Relaxed structures: SrTe

In SrTe, a fraction x of the Te atoms was replaced by S. Every composition used one cell of 8 atoms with 4 of these sites, and the atoms and the lattice relaxed.

SrTe (Fm-3m), relaxed in PBEsol+D3(BJ) (GPAW):
{"group": "Fm-3m", "cell": {"a": 6.508}, "sites": [["Sr", "4a", 0, 0, 0], ["Te", "4b", 0, 0, 0.5]]}

Sr4Te3S (Pm-3m), relaxed in PBEsol+D3(BJ) (GPAW):
{"group": "Pm-3m", "cell": {"a": 6.383}, "sites": [["S", "1b", 0.5, 0.5, 0.5], ["Sr", "1a", 0, 0, 0], ["Sr", "3c", 0, 0.5, 0.5], ["Te", "3d", 0, 0, 0.5]]}

Sr2TeS (P4/mmm), relaxed in PBEsol+D3(BJ) (GPAW):
{"group": "P4/mmm", "cell": {"a": 4.413, "c": 6.245}, "sites": [["S", "1b", 0, 0, 0.5], ["Sr", "1a", 0, 0, 0], ["Sr", "1d", 0.5, 0.5, 0.5], ["Te", "1c", 0.5, 0.5, 0]]}

Sr2TeS (P4/mmm), relaxed in rev-vdW-DF2 (CP2K):
{"group": "P4/mmm", "cell": {"a": 4.523, "c": 6.399}, "sites": [["S", "1b", 0, 0, 0.5], ["Sr", "1a", 0, 0, 0], ["Sr", "1d", 0.5, 0.5, 0.5], ["Te", "1c", 0.5, 0.5, 0]]}

Sr4TeS3 (Pm-3m), relaxed in PBEsol+D3(BJ) (GPAW):
{"group": "Pm-3m", "cell": {"a": 6.084}, "sites": [["S", "3c", 0, 0.5, 0.5], ["Sr", "1b", 0.5, 0.5, 0.5], ["Sr", "3d", 0, 0, 0.5], ["Te", "1a", 0, 0, 0]]}
